Relaxed structures: SrCaF2

In SrCaF2, every F atom was replaced by Cl or Br. Each began in the structure of SrCaF2, and the atoms and the lattice relaxed within its symmetry.

SrCaF2 (R-3m), relaxed in optB86b-vdW (VASP):
{"group": "R-3m", "cell": {"a": 4.128, "c": 18.677}, "sites": [["Ca", "3b", 0, 0, 0.5], ["F", "6c", 0, 0, 0.3782], ["Sr", "3a", 0, 0, 0]]}

SrCaF2 (R-3m), relaxed in vdW-DF3-opt2 (Quantum ESPRESSO):
{"group": "R-3m", "cell": {"a": 4.118, "c": 18.646}, "sites": [["Ca", "3b", 0, 0, 0.5], ["F", "6c", 0, 0, 0.3783], ["Sr", "3a", 0, 0, 0]]}

SrCaF2 (R-3m), relaxed in LDA (SIESTA):
{"group": "R-3m", "cell": {"a": 4.027, "c": 18.286}, "sites": [["Ca", "3b", 0, 0, 0.5], ["F", "6c", 0, 0, 0.3783], ["Sr", "3a", 0, 0, 0]]}

SrCaCl2 (R-3m), unstable to distortion according to a learned potential, relaxed in PBEsol (our DFT code):
{"group": "R-3m", "cell": {"a": 4.633, "c": 22.99}, "sites": [["Ca", "3b", 0, 0, 0.5], ["Cl", "6c", 0, 0, 0.3821], ["Sr", "3a", 0, 0, 0]]}

SrCaCl2 (R-3m), unstable to distortion according to a learned potential, relaxed in optB86b-vdW (VASP):
{"group": "R-3m", "cell": {"a": 4.622, "c": 23.566}, "sites": [["Ca", "3b", 0, 0, 0.5], ["Cl", "6c", 0, 0, 0.3832], ["Sr", "3a", 0, 0, 0]]}

SrCaCl2 (R-3m), unstable to distortion according to a learned potential, relaxed in HSE06 (our DFT code):
{"group": "R-3m", "cell": {"a": 4.67, "c": 23.713}, "sites": [["Ca", "3b", 0, 0, 0.5], ["Cl", "6c", 0, 0, 0.3819], ["Sr", "3a", 0, 0, 0]]}

SrCaCl2 (R-3m), unstable to distortion according to a learned potential, relaxed in LDA (SIESTA):
{"group": "R-3m", "cell": {"a": 4.506, "c": 22.816}, "sites": [["Ca", "3b", 0, 0, 0.5], ["Cl", "6c", 0, 0, 0.3834], ["Sr", "3a", 0, 0, 0]]}

SrCaBr2 (R-3m), relaxed in PBEsol (our DFT code):
{"group": "R-3m", "cell": {"a": 4.25, "c": 28.933}, "sites": [["Br", "6c", 0, 0, 0.394], ["Ca", "3b", 0, 0, 0.5], ["Sr", "3a", 0, 0, 0]]}

SrCaBr2 (R-3m), relaxed in optB86b-vdW (VASP):
{"group": "R-3m", "cell": {"a": 4.253, "c": 29.43}, "sites": [["Br", "6c", 0, 0, 0.3942], ["Ca", "3b", 0, 0, 0.5], ["Sr", "3a", 0, 0, 0]]}

SrCaBr2 (R-3m), relaxed in vdW-DF3-opt2 (Quantum ESPRESSO):
{"group": "R-3m", "cell": {"a": 4.248, "c": 29.27}, "sites": [["Br", "6c", 0, 0, 0.3944], ["Ca", "3b", 0, 0, 0.5], ["Sr", "3a", 0, 0, 0]]}

SrCaBr2 (R-3m), relaxed in HSE06 (our DFT code):
{"group": "R-3m", "cell": {"a": 4.438, "c": 30.894}, "sites": [["Br", "6c", 0, 0, 0.3862], ["Ca", "3b", 0, 0, 0.5], ["Sr", "3a", 0, 0, 0]]}

SrCaBr2 (R-3m), relaxed in LDA (SIESTA):
{"group": "R-3m", "cell": {"a": 4.043, "c": 29.018}, "sites": [["Br", "6c", 0, 0, 0.3974], ["Ca", "3b", 0, 0, 0.5], ["Sr", "3a", 0, 0, 0]]}
